Relaxed structures: WMo3

Biaxial strain was applied to WMo3 in the (001) plane. Positive strain is tensile. The atoms and the rest of the lattice relaxed, so that the only stress is the imposed one.

WMo3 (P4/mmm), -0.75% biaxial strain in the (001) plane, relaxed in PBEsol (GPAW):
{"group": "P4/mmm", "cell": {"a": 3.11, "c": 6.309}, "sites": [["Mo", "1c", 0.5, 0.5, 0], ["Mo", "2g", 0, 0, 0.2492], ["W", "1d", 0.5, 0.5, 0.5]]}

WMo3 (P4/mmm), +0.75% biaxial strain in the (001) plane, relaxed in PBEsol (GPAW):
{"group": "P4/mmm", "cell": {"a": 3.157, "c": 6.241}, "sites": [["Mo", "1c", 0.5, 0.5, 0], ["Mo", "2g", 0, 0, 0.2493], ["W", "1d", 0.5, 0.5, 0.5]]}

WMo3 (P4/mmm), +1.5% biaxial strain in the (001) plane, relaxed in PBEsol (GPAW):
{"group": "P4/mmm", "cell": {"a": 3.181, "c": 6.209}, "sites": [["Mo", "1c", 0.5, 0.5, 0], ["Mo", "2g", 0, 0, 0.2494], ["W", "1d", 0.5, 0.5, 0.5]]}

WMo3 (P4/mmm), +1.5% biaxial strain in the (001) plane, other dimensions held, relaxed in PBEsol (GPAW):
{"group": "P4/mmm", "cell": {"a": 3.181, "c": 6.275}, "sites": [["Mo", "1c", 0.5, 0.5, 0], ["Mo", "2g", 0, 0, 0.2495], ["W", "1d", 0.5, 0.5, 0.5]]}
